Relaxed structures: MgZrCo

Hydrostatic pressure was applied to MgZrCo. The atoms and the lattice relaxed at each pressure.

MgZrCo (Cmcm), relaxed in optB88-vdW (VASP):
{"group": "Cmcm", "cell": {"a": 3.194, "b": 17.293, "c": 3.999}, "sites": [["Co", "4c", 0, 0.0506, 0.75], ["Mg", "4c", 0, 0.2003, 0.75], ["Zr", "4c", 0, 0.4219, 0.75]]}

MgZrCo (Cmcm), relaxed in vdW-DF3-opt1 (Quantum ESPRESSO):
{"group": "Cmcm", "cell": {"a": 3.169, "b": 17.213, "c": 3.967}, "sites": [["Co", "4c", 0, 0.05, 0.75], ["Mg", "4c", 0, 0.1998, 0.75], ["Zr", "4c", 0, 0.4222, 0.75]]}

MgZrCo (Cmcm), relaxed in HSE06 (our DFT code):
{"group": "Cmcm", "cell": {"a": 3.097, "b": 17.396, "c": 4.1}, "sites": [["Co", "4c", 0, 0.0492, 0.75], ["Mg", "4c", 0, 0.198, 0.75], ["Zr", "4c", 0, 0.4238, 0.75]]}

MgZrCo (Cmcm), relaxed in LDA (CP2K):
{"group": "Cmcm", "cell": {"a": 3.151, "b": 17.22, "c": 3.896}, "sites": [["Co", "4c", 0, 0.0493, 0.75], ["Mg", "4c", 0, 0.1998, 0.75], ["Zr", "4c", 0, 0.4229, 0.75]]}

MgZrCo (Cmcm), at 3 GPa, relaxed in r2SCAN (our DFT code):
{"group": "Cmcm", "cell": {"a": 3.131, "b": 17.022, "c": 3.987}, "sites": [["Co", "4c", 0, 0.0504, 0.75], ["Mg", "4c", 0, 0.2013, 0.75], ["Zr", "4c", 0, 0.4207, 0.75]]}

MgZrCo (Cmcm), at 3 GPa, relaxed in PBEsol (our DFT code):
{"group": "Cmcm", "cell": {"a": 3.13, "b": 16.893, "c": 3.942}, "sites": [["Co", "4c", 0, 0.05, 0.75], ["Mg", "4c", 0, 0.2013, 0.75], ["Zr", "4c", 0, 0.4204, 0.75]]}

MgZrCo (Cmcm), at 3 GPa, relaxed in vdW-DF3-opt1 (Quantum ESPRESSO):
{"group": "Cmcm", "cell": {"a": 3.136, "b": 16.861, "c": 3.943}, "sites": [["Co", "4c", 0, 0.0506, 0.75], ["Mg", "4c", 0, 0.2018, 0.75], ["Zr", "4c", 0, 0.4202, 0.75]]}

MgZrCo (Cmcm), at 3 GPa, relaxed in r2SCAN+rVV10 (our DFT code):
{"group": "Cmcm", "cell": {"a": 3.123, "b": 16.96, "c": 3.978}, "sites": [["Co", "4c", 0, 0.0504, 0.75], ["Mg", "4c", 0, 0.2016, 0.75], ["Zr", "4c", 0, 0.4204, 0.75]]}

MgZrCo (Cmcm), at 3 GPa, relaxed in HSE06 (our DFT code):
{"group": "Cmcm", "cell": {"a": 3.05, "b": 16.923, "c": 4.1}, "sites": [["Co", "4c", 0, 0.05, 0.75], ["Mg", "4c", 0, 0.2006, 0.75], ["Zr", "4c", 0, 0.4212, 0.75]]}

MgZrCo (Cmcm), at 3 GPa, relaxed in LDA (CP2K):
{"group": "Cmcm", "cell": {"a": 3.12, "b": 16.875, "c": 3.876}, "sites": [["Co", "4c", 0, 0.05, 0.75], ["Mg", "4c", 0, 0.2015, 0.75], ["Zr", "4c", 0, 0.421, 0.75]]}

MgZrCo (Cmcm), at 6 GPa, relaxed in r2SCAN (our DFT code):
{"group": "Cmcm", "cell": {"a": 3.101, "b": 16.739, "c": 3.966}, "sites": [["Co", "4c", 0, 0.0509, 0.75], ["Mg", "4c", 0, 0.2028, 0.75], ["Zr", "4c", 0, 0.4191, 0.75]]}

MgZrCo (Cmcm), at 6 GPa, relaxed in PBEsol (our DFT code):
{"group": "Cmcm", "cell": {"a": 3.1, "b": 16.611, "c": 3.922}, "sites": [["Co", "4c", 0, 0.0505, 0.75], ["Mg", "4c", 0, 0.2028, 0.75], ["Zr", "4c", 0, 0.4188, 0.75]]}

MgZrCo (Cmcm), at 6 GPa, relaxed in vdW-DF3-opt1 (Quantum ESPRESSO):
{"group": "Cmcm", "cell": {"a": 3.106, "b": 16.582, "c": 3.923}, "sites": [["Co", "4c", 0, 0.0511, 0.75], ["Mg", "4c", 0, 0.2032, 0.75], ["Zr", "4c", 0, 0.4186, 0.75]]}

MgZrCo (Cmcm), at 6 GPa, relaxed in r2SCAN+rVV10 (our DFT code):
{"group": "Cmcm", "cell": {"a": 3.093, "b": 16.685, "c": 3.959}, "sites": [["Co", "4c", 0, 0.0509, 0.75], ["Mg", "4c", 0, 0.203, 0.75], ["Zr", "4c", 0, 0.4189, 0.75]]}

MgZrCo (Cmcm), at 6 GPa, relaxed in HSE06 (our DFT code):
{"group": "Cmcm", "cell": {"a": 3.014, "b": 16.559, "c": 4.096}, "sites": [["Co", "4c", 0, 0.0506, 0.75], ["Mg", "4c", 0, 0.2027, 0.75], ["Zr", "4c", 0, 0.4192, 0.75]]}

MgZrCo (Cmcm), at 6 GPa, relaxed in LDA (CP2K):
{"group": "Cmcm", "cell": {"a": 3.093, "b": 16.625, "c": 3.855}, "sites": [["Co", "4c", 0, 0.0504, 0.75], ["Mg", "4c", 0, 0.2024, 0.75], ["Zr", "4c", 0, 0.4195, 0.75]]}

MgZrCo (Cmcm), at 9 GPa, relaxed in r2SCAN (our DFT code):
{"group": "Cmcm", "cell": {"a": 3.073, "b": 16.501, "c": 3.95}, "sites": [["Co", "4c", 0, 0.0513, 0.75], ["Mg", "4c", 0, 0.2039, 0.75], ["Zr", "4c", 0, 0.4178, 0.75]]}

MgZrCo (Cmcm), at 9 GPa, relaxed in PBEsol (our DFT code):
{"group": "Cmcm", "cell": {"a": 3.072, "b": 16.377, "c": 3.905}, "sites": [["Co", "4c", 0, 0.0509, 0.75], ["Mg", "4c", 0, 0.204, 0.75], ["Zr", "4c", 0, 0.4175, 0.75]]}

MgZrCo (Cmcm), at 9 GPa, relaxed in optB88-vdW (VASP):
{"group": "Cmcm", "cell": {"a": 3.102, "b": 16.421, "c": 3.931}, "sites": [["Co", "4c", 0, 0.052, 0.75], ["Mg", "4c", 0, 0.2048, 0.75], ["Zr", "4c", 0, 0.4169, 0.75]]}

MgZrCo (Cmcm), at 9 GPa, relaxed in vdW-DF3-opt1 (Quantum ESPRESSO):
{"group": "Cmcm", "cell": {"a": 3.078, "b": 16.351, "c": 3.906}, "sites": [["Co", "4c", 0, 0.0515, 0.75], ["Mg", "4c", 0, 0.2044, 0.75], ["Zr", "4c", 0, 0.4173, 0.75]]}

MgZrCo (Cmcm), at 9 GPa, relaxed in r2SCAN+rVV10 (our DFT code):
{"group": "Cmcm", "cell": {"a": 3.063, "b": 16.451, "c": 3.945}, "sites": [["Co", "4c", 0, 0.0513, 0.75], ["Mg", "4c", 0, 0.2041, 0.75], ["Zr", "4c", 0, 0.4176, 0.75]]}

MgZrCo (Cmcm), at 9 GPa, relaxed in HSE06 (our DFT code):
{"group": "Cmcm", "cell": {"a": 2.988, "b": 16.308, "c": 4.079}, "sites": [["Co", "4c", 0, 0.051, 0.75], ["Mg", "4c", 0, 0.204, 0.75], ["Zr", "4c", 0, 0.4179, 0.75]]}

MgZrCo (Cmcm), at 9 GPa, relaxed in LDA (CP2K):
{"group": "Cmcm", "cell": {"a": 3.066, "b": 16.38, "c": 3.841}, "sites": [["Co", "4c", 0, 0.0508, 0.75], ["Mg", "4c", 0, 0.2039, 0.75], ["Zr", "4c", 0, 0.4181, 0.75]]}
